Relaxed structures: PtCuAl

In PtCuAl, every Pt atom was replaced by Ni or Ru. Each began in the structure of PtCuAl, and the atoms and the lattice relaxed within its symmetry.

PtCuAl (Imm2), relaxed in r2SCAN (our DFT code):
{"group": "Imm2", "cell": {"a": 2.795, "b": 3.524, "c": 8.213}, "sites": [["Al", "2a", 0, 0, 0.3391], ["Cu", "2a", 0, 0, 0.678], ["Pt", "2a", 0, 0, 0.0009]]}

PtCuAl (Imm2), relaxed in optPBE-vdW (VASP):
{"group": "Imm2", "cell": {"a": 2.833, "b": 3.571, "c": 8.317}, "sites": [["Al", "2a", 0, 0, 0.3397], ["Cu", "2a", 0, 0, 0.6784], ["Pt", "2a", 0, 0, 0]]}

PtCuAl (Imm2), relaxed in optB86b-vdW (VASP):
{"group": "Imm2", "cell": {"a": 2.806, "b": 3.541, "c": 8.236}, "sites": [["Al", "2a", 0, 0, 0.339], ["Cu", "2a", 0, 0, 0.6781], ["Pt", "2a", 0, 0, 0.0009]]}

PtCuAl (Imm2), relaxed in r2SCAN+rVV10 (our DFT code):
{"group": "Imm2", "cell": {"a": 2.787, "b": 3.511, "c": 8.191}, "sites": [["Al", "2a", 0, 0, 0.3388], ["Cu", "2a", 0, 0, 0.6781], ["Pt", "2a", 0, 0, 0.0012]]}

PtCuAl (Imm2), relaxed in HSE06 (our DFT code):
{"group": "Imm2", "cell": {"a": 2.801, "b": 3.527, "c": 8.256}, "sites": [["Al", "2a", 0, 0, 0.3412], ["Cu", "2a", 0, 0, 0.6775], ["Pt", "2a", 0, 0, 0.9994]]}

NiCuAl (Imm2), relaxed in r2SCAN (our DFT code):
{"group": "Imm2", "cell": {"a": 2.7, "b": 3.275, "c": 7.978}, "sites": [["Al", "2a", 0, 0, 0.3442], ["Cu", "2a", 0, 0, 0.6717], ["Ni", "2a", 0, 0, 0.0022]]}

NiCuAl (Imm2), relaxed in optPBE-vdW (VASP):
{"group": "Imm2", "cell": {"a": 2.747, "b": 3.337, "c": 8.056}, "sites": [["Al", "2a", 0, 0, 0.3449], ["Cu", "2a", 0, 0, 0.6722], ["Ni", "2a", 0, 0, 0.001]]}

NiCuAl (Imm2), relaxed in optB86b-vdW (VASP):
{"group": "Imm2", "cell": {"a": 2.722, "b": 3.305, "c": 7.975}, "sites": [["Al", "2a", 0, 0, 0.3444], ["Cu", "2a", 0, 0, 0.6717], ["Ni", "2a", 0, 0, 0.0019]]}

NiCuAl (Imm2), relaxed in r2SCAN+rVV10 (our DFT code):
{"group": "Imm2", "cell": {"a": 2.691, "b": 3.269, "c": 7.954}, "sites": [["Al", "2a", 0, 0, 0.3441], ["Cu", "2a", 0, 0, 0.6717], ["Ni", "2a", 0, 0, 0.0024]]}

NiCuAl (Imm2), relaxed in HSE06 (our DFT code):
{"group": "Imm2", "cell": {"a": 2.704, "b": 3.277, "c": 8.079}, "sites": [["Al", "2a", 0, 0, 0.3469], ["Cu", "2a", 0, 0, 0.6722], ["Ni", "2a", 0, 0, 0.999]]}

RuCuAl (I4mm), unstable to distortion according to a learned potential, relaxed in r2SCAN (our DFT code):
{"group": "I4mm", "cell": {"a": 2.994, "c": 8.661}, "sites": [["Al", "2a", 0, 0, 0.6596], ["Cu", "2a", 0, 0, 0.3235], ["Ru", "2a", 0, 0, 0.9988]]}

RuCuAl (I4mm), unstable to distortion according to a learned potential, relaxed in optB86b-vdW (VASP):
{"group": "I4mm", "cell": {"a": 3.002, "c": 8.707}, "sites": [["Al", "2a", 0, 0, 0.66], ["Cu", "2a", 0, 0, 0.3231], ["Ru", "2a", 0, 0, 0.9988]]}

RuCuAl (I4mm), unstable to distortion according to a learned potential, relaxed in r2SCAN+rVV10 (our DFT code):
{"group": "I4mm", "cell": {"a": 2.984, "c": 8.647}, "sites": [["Al", "2a", 0, 0, 0.6601], ["Cu", "2a", 0, 0, 0.3233], ["Ru", "2a", 0, 0, 0.9984]]}

RuCuAl (I4mm), unstable to distortion according to a learned potential, relaxed in HSE06 (our DFT code):
{"group": "I4mm", "cell": {"a": 3.05, "c": 8.42}, "sites": [["Al", "2a", 0, 0, 0.654], ["Cu", "2a", 0, 0, 0.3256], ["Ru", "2a", 0, 0, 0.0023]]}

RuCuAl (I4mm), unstable to distortion according to a learned potential, relaxed in LDA (SIESTA):
{"group": "I4mm", "cell": {"a": 2.955, "c": 8.623}, "sites": [["Al", "2a", 0, 0, 0.3393], ["Cu", "2a", 0, 0, 0.6768], ["Ru", "2a", 0, 0, 0.002]]}

NiCuAl (Imm2), held on the lattice of PtCuAl, relaxed in r2SCAN (our DFT code):
{"group": "Imm2", "cell": {"a": 2.796, "b": 3.524, "c": 8.212}, "sites": [["Al", "2a", 0, 0, 0.3465], ["Cu", "2a", 0, 0, 0.6715], ["Ni", "2a", 0, 0, 0.0002]]}

NiCuAl (Imm2), held on the lattice of PtCuAl, relaxed in PBEsol (our DFT code):
{"group": "Imm2", "cell": {"a": 2.784, "b": 3.525, "c": 8.171}, "sites": [["Al", "2a", 0, 0, 0.3462], ["Cu", "2a", 0, 0, 0.6712], ["Ni", "2a", 0, 0, 0.0008]]}

NiCuAl (Imm2), held on the lattice of PtCuAl, relaxed in optB86b-vdW (VASP):
{"group": "Imm2", "cell": {"a": 2.806, "b": 3.541, "c": 8.236}, "sites": [["Al", "2a", 0, 0, 0.3469], ["Cu", "2a", 0, 0, 0.6716], ["Ni", "2a", 0, 0, 0.9996]]}

NiCuAl (Imm2), held on the lattice of PtCuAl, relaxed in r2SCAN+rVV10 (our DFT code):
{"group": "Imm2", "cell": {"a": 2.787, "b": 3.511, "c": 8.192}, "sites": [["Al", "2a", 0, 0, 0.3461], ["Cu", "2a", 0, 0, 0.6713], ["Ni", "2a", 0, 0, 0.0007]]}

NiCuAl (Imm2), held on the lattice of PtCuAl, relaxed in HSE06 (our DFT code):
{"group": "Imm2", "cell": {"a": 2.801, "b": 3.529, "c": 8.253}, "sites": [["Al", "2a", 0, 0, 0.3503], ["Cu", "2a", 0, 0, 0.6722], ["Ni", "2a", 0, 0, 0.9955]]}

NiCuAl (Imm2), held on the lattice of PtCuAl, relaxed in LDA (SIESTA):
{"group": "Imm2", "cell": {"a": 2.763, "b": 3.499, "c": 8.112}, "sites": [["Al", "2a", 0, 0, 0.3461], ["Cu", "2a", 0, 0, 0.6705], ["Ni", "2a", 0, 0, 0.0014]]}
